Pt3Co3Si2 (Pmmm)

Pt3Co3Si2 was derived from Pt3Ni3Si2 (Pmmm; itself made from Ni3Fe by substitution) by replacing Ni by Cu, then replacing Cu by Co.

PBE: plane-wave DFT (VASP), gave the structure
MACE-MPA-0: machine-learned potential, relaxed for itself

Computing times, on virtual CPUs of a shared server
Method | k-points | One run
PBE (VASP) | 10×10×6 | 2.8 min on 4 CPUs
MACE-MPA-0 | n/a | under 1 s on 1 CPU
One run is the wall time to compute the 8-atom cell from scratch, at fixed geometry with those k-points, plus any analysis of its bands, orbitals and charges, which differs between methods.

A machine-learned potential finds that this structure, once disturbed, distorts and gains at least 99 meV per atom. The density of states is a broadened average over interpolated bands, and can be 20% or more from the value at the Fermi level itself. The properties listed below are for a state with no moment on Co.

Property | PBE | MACE-MPA-0
Formation energy (eV/atom) | −0.311 | −0.298
Volume per atom (Å³) | 12.70 | 12.85
Bulk modulus (GPa) | n/a | 236
Density of states at E_F (states/eV per atom) | 0.71 | n/a

It has no band gap in PBE, and the states at the Fermi level are mainly Co d and Pt d.

At 0 K, MACE-MPA-0 finds it unstable, with imaginary vibration in a supercell of 32 atoms (down to 94i cm⁻¹).

The crystal is orthorhombic (Pmmm). Its primitive cell in fractional coordinates:
a, b, c = 3.723, 3.733, 7.311 Å; α, β, γ = 90°, 90°, 90°
Si 0 0 0.7627
Si 0 0 0.2373
Co 0.5 0.5 0.7562
Co 0.5 0 0
Co 0.5 0.5 0.2438
Pt 0 0.5 0
Pt 0.5 0 0.5
Pt 0 0.5 0.5